Hexagonal Ta4Mn9Co3 from first principles

The starting structure is that of Ta4Rh3Pd9 (P-6m2), with Pd replaced by Mn, and Rh replaced by Co.

VASP relaxed the atoms and the lattice in PBE, with PBE PAW potentials (Mn_pv, Co, Ta_pv), a 520 eV cutoff, Gaussian smearing of 0.1 eV and 6×6×3 k-points along the computed cell's own vectors. The spins are collinear and spin–orbit coupling is left out, so no moment has an orbital part. An atom's moment is the part within a sphere round it, so the atoms' moments needn't add up to the cell's. In a test, such moments on V to Ni lay typically 0.2 to 0.4 μB from measured ordered moments. In a test, a search of spin orders like the one below ended with antiparallel spins for three in four known antiferromagnets, and with parallel ones for seven in eight ferromagnets.

Computing times, on virtual CPUs of a shared server
Method | k-points | Work | Runs | Total CPU time
PBE (VASP) | 6×6×3 | 1 cell of 16 atoms, relaxed | 5 | 2.4 h
A total includes any relaxation, mostly from another method's geometry, and further runs for band edges, spin states, other properties or references, whose cells and meshes can differ.

The PBE formation energy is against the pure elements, each relaxed by the same method, and has no fitted corrections. In a test on known compounds, such values lay typically 0.05 eV per atom from measured enthalpies, and over 0.18 in one case of ten.

Net spin moment of the 16-atom cell: PBE gives 18.77 μB
Formation energy: PBE gives 0.042 eV/atom
Volume: PBE gives 13.08 Å³ per atom

In PBE the state given has parallel spins, and no gap or one of under 0.1 eV. Its spins started with sizes of 4 μB on Mn and 2.5 μB on Co. The crystal was first relaxed from a start with parallel spins, and two other patterns of signs were then tried at that geometry. The first state is the one given. The nearest other had antiparallel spins that don't cancel, with a net moment of 13.58 μB for this cell, and lay 8 meV per atom of Co or Mn above it. So small a difference leaves the true order open. The relaxation kept the symmetry of the atoms and their starting spins. Any distortions of under 0.02 Å were then averaged out.

As the formation energy is positive, the crystal is unstable against its elements in this method.

The crystal is hexagonal, P-6m2 (No. 187), with a = 5.322 Å, c = 8.532 Å. These and the sites are of the conventional cell, and the computed one has 16 atoms.

Element | Site | Position | Spin moment in PBE (μB)
Mn | 3j | 0.0135, 0.5067, 0 | 2.10
Mn | 6n | 0.1664, 0.3329, 0.2526 | 1.96
Co | 3k | 0.3116, 0.1558, 1/2 | 0.48
Ta | 1d | 1/3, 2/3, 1/2 | −0.29
Ta | 1a | 0, 0, 0 | −0.31
Ta | 2i | 2/3, 1/3, 0.2634 | −0.24